Relaxed structures: NaRb3H4

A uniaxial stress strained NaRb3H4 along [010]. Positive strain is tensile. Indices refer to the conventional cell of the ordered crystal (Pmmm). The atoms and the rest of the lattice relaxed, so that the only stress is the imposed one.

NaRb3H4 (Pmmm), unstable to distortion according to a learned potential, relaxed in PBE (GPAW):
{"group": "Pmmm", "cell": {"a": 4.014, "b": 5.837, "c": 8.234}, "sites": [["H", "1b", 0.5, 0, 0], ["H", "1d", 0.5, 0, 0.5], ["H", "2r", 0, 0.5, 0.2141], ["Na", "1f", 0.5, 0.5, 0], ["Rb", "1h", 0.5, 0.5, 0.5], ["Rb", "2q", 0, 0, 0.2382]]}

NaRb3H4 (Pmmm), unstable to distortion according to a learned potential, relaxed in LDA (VASP):
{"group": "Pmmm", "cell": {"a": 3.859, "b": 5.625, "c": 7.956}, "sites": [["H", "1b", 0.5, 0, 0], ["H", "1d", 0.5, 0, 0.5], ["H", "2r", 0, 0.5, 0.2141], ["Na", "1f", 0.5, 0.5, 0], ["Rb", "1h", 0.5, 0.5, 0.5], ["Rb", "2q", 0, 0, 0.24]]}

NaRb3H4 (Pmmm), -1% uniaxial strain along [010], relaxed in PBE (GPAW):
{"group": "Pmmm", "cell": {"a": 4.021, "b": 5.78, "c": 8.249}, "sites": [["H", "1b", 0.5, 0, 0], ["H", "1d", 0.5, 0, 0.5], ["H", "2r", 0, 0.5, 0.214], ["Na", "1f", 0.5, 0.5, 0], ["Rb", "1h", 0.5, 0.5, 0.5], ["Rb", "2q", 0, 0, 0.2381]]}

NaRb3H4 (Pmmm), -0.5% uniaxial strain along [010], relaxed in PBE (GPAW):
{"group": "Pmmm", "cell": {"a": 4.018, "b": 5.809, "c": 8.241}, "sites": [["H", "1b", 0.5, 0, 0], ["H", "1d", 0.5, 0, 0.5], ["H", "2r", 0, 0.5, 0.2141], ["Na", "1f", 0.5, 0.5, 0], ["Rb", "1h", 0.5, 0.5, 0.5], ["Rb", "2q", 0, 0, 0.2381]]}

NaRb3H4 (Pmmm), +0.5% uniaxial strain along [010], relaxed in PBE (GPAW):
{"group": "Pmmm", "cell": {"a": 4.011, "b": 5.867, "c": 8.226}, "sites": [["H", "1b", 0.5, 0, 0], ["H", "1d", 0.5, 0, 0.5], ["H", "2r", 0, 0.5, 0.2142], ["Na", "1f", 0.5, 0.5, 0], ["Rb", "1h", 0.5, 0.5, 0.5], ["Rb", "2q", 0, 0, 0.2382]]}

NaRb3H4 (Pmmm), +1% uniaxial strain along [010], relaxed in PBE (GPAW):
{"group": "Pmmm", "cell": {"a": 4.008, "b": 5.896, "c": 8.218}, "sites": [["H", "1b", 0.5, 0, 0], ["H", "1d", 0.5, 0, 0.5], ["H", "2r", 0, 0.5, 0.2142], ["Na", "1f", 0.5, 0.5, 0], ["Rb", "1h", 0.5, 0.5, 0.5], ["Rb", "2q", 0, 0, 0.2383]]}

NaRb3H4 (Pmmm), +1% uniaxial strain along [010], relaxed in LDA (VASP):
{"group": "Pmmm", "cell": {"a": 3.855, "b": 5.683, "c": 7.943}, "sites": [["H", "1b", 0.5, 0, 0], ["H", "1d", 0.5, 0, 0.5], ["H", "2r", 0, 0.5, 0.2142], ["Na", "1f", 0.5, 0.5, 0], ["Rb", "1h", 0.5, 0.5, 0.5], ["Rb", "2q", 0, 0, 0.24]]}

NaRb3H4 (Pmmm), +1% uniaxial strain along [010], other dimensions held, relaxed in PBE (GPAW):
{"group": "Pmmm", "cell": {"a": 4.015, "b": 5.896, "c": 8.233}, "sites": [["H", "1b", 0.5, 0, 0], ["H", "1d", 0.5, 0, 0.5], ["H", "2r", 0, 0.5, 0.2142], ["Na", "1f", 0.5, 0.5, 0], ["Rb", "1h", 0.5, 0.5, 0.5], ["Rb", "2q", 0, 0, 0.2382]]}
